Relaxed structures: Ag3In

In Ag3In, every Ag atom was replaced by Cd, Sn or Pt. Each began in the structure of Ag3In, and the atoms and the lattice relaxed within its symmetry.

Sn3In (Pm-3m), relaxed in PBEsol (VASP):
{"group": "Pm-3m", "cell": {"a": 4.721}, "sites": [["In", "1a", 0, 0, 0], ["Sn", "3c", 0, 0.5, 0.5]]}
